Relaxed structures: NiTeSe

In NiTeSe, every Ni atom was replaced by V or Pt. Each began in the structure of NiTeSe, and the atoms and the lattice relaxed within its symmetry.

NiTeSe (P3m1), relaxed in PBE+D3(BJ) (GPAW):
{"group": "P3m1", "cell": {"a": 3.703, "c": 4.877}, "sites": [["Ni", "1a", 0, 0, 0.9866], ["Se", "1c", "2/3", "1/3", 0.7481], ["Te", "1b", "1/3", "2/3", 0.2654]]}

VTeSe (P3m1), spin-polarized, relaxed in PBE+D3(BJ) (GPAW):
{"group": "P3m1", "cell": {"a": 3.443, "c": 6.192}, "sites": [["Se", "1c", "2/3", "1/3", 0.7447], ["Te", "1b", "1/3", "2/3", 0.2742], ["V", "1a", 0, 0, 0.9811]]}

VTeSe (P3m1), held on the lattice of NiTeSe, spin-polarized, relaxed in PBE+D3(BJ) (GPAW):
{"group": "P3m1", "cell": {"a": 3.703, "c": 4.877}, "sites": [["Se", "1c", "2/3", "1/3", 0.7322], ["Te", "1b", "1/3", "2/3", 0.2914], ["V", "1a", 0, 0, 0.9764]]}
